Relaxed structures: Si4N4SeO

One point defect at a time was put into Si4N4SeO: N vacancy (site 2 of 2); Si vacancy (4-fold site); N interstitial. The perfect cell has 30 atoms. Its lattice was held, and the atoms relaxed.

Si4N4SeO (Cm), relaxed in PBEsol (VASP):
{"group": "Cm", "cell": {"a": 5.478, "b": 9.624, "c": 4.837, "beta": 90.88}, "sites": [["N", "4b", 0.1509, 0.1952, 0.8739], ["N", "4b", 0.4025, 0.2643, 0.3758], ["O", "2a", 0.1824, 0, 0.3007], ["Se", "2a", 0.1544, 0.5, 0.8202], ["Si", "4b", 0.1656, 0.1673, 0.2272], ["Si", "4b", 0.3626, 0.3072, 0.72]]}

A neutral N vacancy (site 2 of 2) in Si4N4SeO (Cm), 30-atom cell, spin-polarized, relaxed in PBEsol (VASP):
29
Lattice="4.8121 2.7017 4.816 -4.8121 2.7017 4.816 0 -5.5148 4.8791" pbc="T T T"
N 2.266 0.49 3.067
O -0.013 -1.03 3.339
Si 1.599 -0.989 3.726
Si -1.627 -0.918 3.682
Si -3.231 1.811 3.743
Si 3.106 1.781 3.979
N -1.885 -0.84 5.4
N -2.854 1.882 5.438
N 1.814 -1.015 5.453
Se 0.119 1.858 5.625
Se 0.042 -3.593 5.777
Si 1.975 0.622 6.028
Si -2.976 -1.96 6.203
Si -1.776 0.716 6.165
Si -2.92 3.437 6.209
N -2.237 0.46 7.819
N 2.301 0.476 7.75
N 2.513 3.235 7.77
N -2.583 -2.25 7.871
N 2.503 -2.308 7.94
O -0.009 -1.045 8.198
O -0.068 4.417 8.422
Si 1.602 -0.938 8.538
Si -1.61 -0.983 8.587
N 1.85 -0.802 10.246
N -1.832 -0.945 10.308
Se -0.063 1.853 10.571
Si 2.925 -1.991 10.96
Si -1.867 0.602 11.079

A neutral Si vacancy (4-fold site) in Si4N4SeO (Cm), 30-atom cell, spin-polarized, relaxed in PBEsol (VASP):
29
Lattice="4.8121 2.7017 4.816 -4.8121 2.7017 4.816 0 -5.5148 4.8791" pbc="T T T"
N 2.309 0.551 3.026
O 0.196 -1.24 3.144
N -2.338 0.578 3.051
Si 1.678 -0.949 3.688
Si -3.249 1.846 3.733
Si 3.19 1.851 3.743
N 1.918 -0.844 5.405
N -2.907 1.907 5.43
N 2.934 1.876 5.443
N -1.791 -0.894 5.535
Se -0.033 -3.602 5.837
Se 0.026 1.922 5.801
Si -1.832 0.698 6.118
Si 2.935 -2.016 6.194
Si 1.884 0.703 6.186
Si 2.932 3.405 6.239
Si -2.971 3.458 6.2
N -2.065 0.527 7.845
N 1.963 0.48 7.849
N -2.631 -2.21 7.866
N 2.554 -2.219 7.866
O -0.032 4.472 8.21
O -0.05 -1.316 8.318
Si -1.626 -0.985 8.578
Si 1.537 -0.996 8.592
N -1.934 -0.88 10.28
N 1.892 -0.934 10.285
Se 0.024 1.807 10.456
Si 1.909 0.655 10.962

A neutral N interstitial in Si4N4SeO (Cm), 30-atom cell, spin-polarized, relaxed in PBEsol (VASP):
31
Lattice="4.8121 2.7017 4.816 -4.8121 2.7017 4.816 0 -5.5148 4.8791" pbc="T T T"
O 0 -1.039 3.369
Si -1.614 -1.016 3.705
Si 1.614 -1.016 3.705
Si -3.197 1.745 3.666
Si 3.197 1.745 3.666
N -1.875 -0.903 5.41
N 1.875 -0.903 5.41
N -2.924 1.834 5.377
N 2.924 1.834 5.377
Se 0 -3.662 5.697
Se 0 1.908 5.939
Si -2.957 3.41 6.125
Si 2.957 3.41 6.125
Si -1.965 0.627 6.187
Si 1.965 0.627 6.187
N -2.556 -2.329 7.813
N 2.556 -2.329 7.813
N -2.311 0.365 7.838
N 2.311 0.365 7.838
N -2.541 3.141 7.788
N 2.541 3.141 7.788
O 0 -0.72 7.94
O 0 4.345 8.144
Si -1.486 -1.163 8.571
Si 1.486 -1.163 8.571
N 0 -2.663 9.261
N -1.88 -0.94 10.258
N 1.88 -0.94 10.258
Se 0 1.767 10.447
Si -1.854 0.628 10.975
Si 1.854 0.628 10.975
